Relaxed structures: In2PSb

In In2PSb, one Sb atom in 7 was replaced by Se, Sn or Te. All runs used one cell of 28 atoms, in which the atoms and the lattice relaxed.

Se substituting for Sb in In2PSb (R3m), 1 in 7, relaxed in PBEsol (VASP):
{"group": "R3", "cell": {"a": 11.575, "c": 21.471}, "sites": [["In", "3a", 0, 0, 0.0073], ["In", "3a", 0, 0, 0.4927], ["In", "9b", 0.0467, 0.8083, 0.6742], ["In", "9b", 0.0545, 0.8152, 0.1574], ["In", "9b", 0.1413, 0.43, 0.0089], ["In", "9b", 0.1448, 0.4326, 0.4928], ["P", "3a", 0, 0, 0.3745], ["P", "9b", 0.0494, 0.8102, 0.0388], ["P", "9b", 0.1449, 0.4322, 0.3746], ["Sb", "9b", 0.0485, 0.8076, 0.5428], ["Sb", "9b", 0.1472, 0.426, 0.8772], ["Se", "3a", 0, 0, 0.8752]]}
